Relaxed structures: Hg2SSe

In Hg2SSe, one S atom in 8 (site 1 of 2) was replaced by Br, Sb or Bi. All runs used one cell of 32 atoms, in which the atoms and the lattice relaxed.

Hg2SSe (P3m1), relaxed in r2SCAN:
{"group": "P3m1", "cell": {"a": 4.279, "c": 14.014}, "sites": [["Hg", "1a", 0, 0, 0.7607], ["Hg", "1b", "1/3", "2/3", 0.2396], ["Hg", "1c", "2/3", "1/3", 0.5007], ["Hg", "1c", "2/3", "1/3", 0.9998], ["S", "1a", 0, 0, 0.9436], ["S", "1c", "2/3", "1/3", 0.1837], ["Se", "1b", "1/3", "2/3", 0.4313], ["Se", "1c", "2/3", "1/3", 0.6907]]}

Br substituting for S (site 1 of 2) in Hg2SSe (P3m1), 1 in 8, relaxed in r2SCAN:
{"group": "P3m1", "cell": {"a": 8.633, "c": 14.134}, "sites": [["Br", "1a", 0, 0, 0.941], ["Hg", "1a", 0, 0, 0.7231], ["Hg", "1b", "1/3", "2/3", 0.2451], ["Hg", "1c", "2/3", "1/3", 0.011], ["Hg", "1c", "2/3", "1/3", 0.4897], ["Hg", "3d", 0.1675, 0.335, 0.5013], ["Hg", "3d", 0.1877, 0.3754, 0.0078], ["Hg", "3d", 0.3314, 0.1657, 0.2413], ["Hg", "3d", 0.5057, 0.0113, 0.7597], ["S", "1c", "2/3", "1/3", 0.1898], ["S", "3d", 0.167, 0.3339, 0.1855], ["S", "3d", 0.5033, 0.0066, 0.9421], ["Se", "1b", "1/3", "2/3", 0.4332], ["Se", "1c", "2/3", "1/3", 0.6837], ["Se", "3d", 0.1715, 0.343, 0.6912], ["Se", "3d", 0.3294, 0.1647, 0.4322]]}

Br substituting for S (site 1 of 2) in Hg2SSe (P3m1), 1 in 8, relaxed in PBEsol:
{"group": "P3m1", "cell": {"a": 8.559, "c": 14.002}, "sites": [["Br", "1a", 0, 0, 0.9411], ["Hg", "1a", 0, 0, 0.7266], ["Hg", "1b", "1/3", "2/3", 0.2444], ["Hg", "1c", "2/3", "1/3", 0.0091], ["Hg", "1c", "2/3", "1/3", 0.4941], ["Hg", "3d", 0.1669, 0.3338, 0.5], ["Hg", "3d", 0.1868, 0.3736, 0.0079], ["Hg", "3d", 0.3325, 0.1662, 0.2407], ["Hg", "3d", 0.5041, 0.0082, 0.7597], ["S", "1c", "2/3", "1/3", 0.1888], ["S", "3d", 0.1668, 0.3336, 0.1861], ["S", "3d", 0.5031, 0.0062, 0.9422], ["Se", "1b", "1/3", "2/3", 0.4332], ["Se", "1c", "2/3", "1/3", 0.686], ["Se", "3d", 0.1713, 0.3426, 0.6903], ["Se", "3d", 0.3313, 0.1656, 0.432]]}

Sb substituting for S (site 1 of 2) in Hg2SSe (P3m1), 1 in 8, relaxed in r2SCAN:
{"group": "P3m1", "cell": {"a": 8.585, "c": 14.167}, "sites": [["Hg", "1a", 0, 0, 0.752], ["Hg", "1b", "1/3", "2/3", 0.2494], ["Hg", "1c", "2/3", "1/3", 0.5117], ["Hg", "1c", "2/3", "1/3", 0.9943], ["Hg", "3d", 0.0087, 0.5043, 0.7603], ["Hg", "3d", 0.1639, 0.3278, 0.4951], ["Hg", "3d", 0.1709, 0.3419, 0.0071], ["Hg", "3d", 0.3363, 0.1682, 0.2391], ["S", "1c", "2/3", "1/3", 0.1788], ["S", "3d", 0.0021, 0.5011, 0.9423], ["S", "3d", 0.1691, 0.3381, 0.1892], ["Sb", "1a", 0, 0, 0.9407], ["Se", "1b", "1/3", "2/3", 0.4353], ["Se", "1c", "2/3", "1/3", 0.6973], ["Se", "3d", 0.1681, 0.3361, 0.6836], ["Se", "3d", 0.3401, 0.17, 0.4301]]}

Sb substituting for S (site 1 of 2) in Hg2SSe (P3m1), 1 in 8, relaxed in PBEsol:
{"group": "P3m1", "cell": {"a": 8.515, "c": 14.038}, "sites": [["Hg", "1a", 0, 0, 0.7499], ["Hg", "1b", "1/3", "2/3", 0.247], ["Hg", "1c", "2/3", "1/3", 0.5088], ["Hg", "1c", "2/3", "1/3", 0.9957], ["Hg", "3d", 0.0062, 0.5031, 0.7611], ["Hg", "3d", 0.165, 0.33, 0.4962], ["Hg", "3d", 0.1714, 0.3428, 0.0067], ["Hg", "3d", 0.3359, 0.1679, 0.2393], ["S", "1c", "2/3", "1/3", 0.1798], ["S", "3d", 0.0014, 0.5007, 0.9428], ["S", "3d", 0.1687, 0.3375, 0.1888], ["Sb", "1a", 0, 0, 0.9398], ["Se", "1b", "1/3", "2/3", 0.434], ["Se", "1c", "2/3", "1/3", 0.6957], ["Se", "3d", 0.1686, 0.3373, 0.6844], ["Se", "3d", 0.3384, 0.1692, 0.4305]]}

Bi substituting for S (site 1 of 2) in Hg2SSe (P3m1), 1 in 8, spin-polarized, relaxed in r2SCAN:
{"group": "P3m1", "cell": {"a": 8.593, "c": 14.236}, "sites": [["Bi", "1a", 0, 0, 0.9326], ["Hg", "1a", 0, 0, 0.7375], ["Hg", "1b", "1/3", "2/3", 0.2489], ["Hg", "1c", "2/3", "1/3", 0.5122], ["Hg", "1c", "2/3", "1/3", 0.995], ["Hg", "3d", 0.0071, 0.5035, 0.7612], ["Hg", "3d", 0.1649, 0.3297, 0.4942], ["Hg", "3d", 0.1731, 0.3462, 0.0112], ["Hg", "3d", 0.3384, 0.1692, 0.2412], ["S", "1c", "2/3", "1/3", 0.179], ["S", "3d", 0.0015, 0.5007, 0.9426], ["S", "3d", 0.1684, 0.3368, 0.191], ["Se", "1b", "1/3", "2/3", 0.4338], ["Se", "1c", "2/3", "1/3", 0.6974], ["Se", "3d", 0.1707, 0.3415, 0.6822], ["Se", "3d", 0.3402, 0.1701, 0.431]]}

Bi substituting for S (site 1 of 2) in Hg2SSe (P3m1), 1 in 8, spin-polarized, relaxed in PBEsol:
{"group": "P3m1", "cell": {"a": 8.523, "c": 14.102}, "sites": [["Bi", "1a", 0, 0, 0.9342], ["Hg", "1a", 0, 0, 0.7387], ["Hg", "1b", "1/3", "2/3", 0.2481], ["Hg", "1c", "2/3", "1/3", 0.5092], ["Hg", "1c", "2/3", "1/3", 0.9969], ["Hg", "3d", 0.0052, 0.5026, 0.7611], ["Hg", "3d", 0.1653, 0.3306, 0.4953], ["Hg", "3d", 0.1747, 0.3495, 0.0104], ["Hg", "3d", 0.3371, 0.1685, 0.2407], ["S", "1c", "2/3", "1/3", 0.18], ["S", "3d", 0.0005, 0.5002, 0.9425], ["S", "3d", 0.1685, 0.337, 0.1905], ["Se", "1b", "1/3", "2/3", 0.4337], ["Se", "1c", "2/3", "1/3", 0.6957], ["Se", "3d", 0.1707, 0.3413, 0.683], ["Se", "3d", 0.3387, 0.1694, 0.4308]]}
